Computed properties of Zn7Se3Te4 (R3m)

This crystal was modelled from Hg7Se3Te4 (R3m; itself made from HgTe by substitution) by replacing Hg by Zn.

Method
r2SCAN: meta-GGA DFT, gave the structure
HSE06: hybrid DFT, relaxed for itself
PBEsol: plane-wave DFT, relaxed for itself

Computing times, on virtual CPUs of a shared Intel Xeon server
Method | k-points | One run
r2SCAN | 7×7×7 | 3 min on 8 CPUs
PBEsol | 7×7×7 | 2.9 min on 4 CPUs
HISS | 4×4×4 | 3.5 min on 8 CPUs
HSE06 | 4×4×4 | 3 min on 8 CPUs
One run is the wall time to compute the 14-atom cell from scratch, at fixed geometry with those k-points, plus any analysis of its bands, orbitals and charges, which differs between methods. Semilocal runs correct the energies, forces and stresses of HISS and HSE06 for a coarse k-mesh, and a single run's time leaves them out.

Spin-orbit coupling is left out of the properties listed below, though the crystal holds Te. The HSE06 k-mesh is coarse, which can put its gap about 0.1 eV off.

Structure
The crystal is trigonal (R3m). Its primitive cell in fractional coordinates:
a, b, c = 4.194, 4.194, 24.047 Å; α, β, γ = 90°, 95°, 120°
Se 0.6377 0.8189 0.4566
Se 0.2157 0.1079 0.3236
Se 0.3601 0.6801 0.0402
Te 0.9328 0.9664 0.8992
Te 0.4995 0.2497 0.7492
Te 0.0661 0.533 0.5991
Te 0.7884 0.3942 0.1826
Zn 0.0065 0.0033 0.0098
Zn 0.5728 0.2864 0.8592
Zn 0.1394 0.5697 0.7091
Zn 0.7061 0.853 0.5591
Zn 0.2843 0.1421 0.4264
Zn 0.8621 0.431 0.2931
Zn 0.4285 0.7142 0.1427

Properties
Band gap (eV): r2SCAN gives 1.00, HSE06 gives 1.43, PBEsol gives 0.49
Formation energy (eV/atom): r2SCAN gives −0.657, HSE06 gives −0.702, PBEsol gives −0.490
Volume per atom (Å³): r2SCAN gives 26.03, HSE06 gives 26.46, PBEsol gives 25.49
Harmonic-mean electron mass (m_e): r2SCAN gives 0.128, HSE06 gives 0.137

In r2SCAN the gap is direct; the valence edge is mainly Te p. The hybrid HISS in a DFT program disagrees on the band gap, giving 1.82 eV.

Stability
At 0 K, r2SCAN finds no imaginary vibration at the zone centre.